Relaxed structures: ScBiFe2O6

In ScBiFe2O6, every Sc atom was replaced by Al, Ti or La. Each began in the structure of ScBiFe2O6, and the atoms and the lattice relaxed within its symmetry.

AlBiFe2O6 (C2/m), held on the lattice of ScBiFe2O6, spin-polarized, relaxed in PBEsol (VASP):
{"group": "C2/m", "cell": {"a": 5.0, "b": 5.672, "c": 7.367, "beta": 93.6}, "sites": [["Al", "2c", 0, 0, 0.5], ["Bi", "2a", 0, 0, 0], ["Fe", "4i", 0.0389, 0.5, 0.2676], ["O", "2b", 0, 0.5, 0], ["O", "2d", 0, 0.5, 0.5], ["O", "8j", 0.1328, 0.199, 0.7142]]}
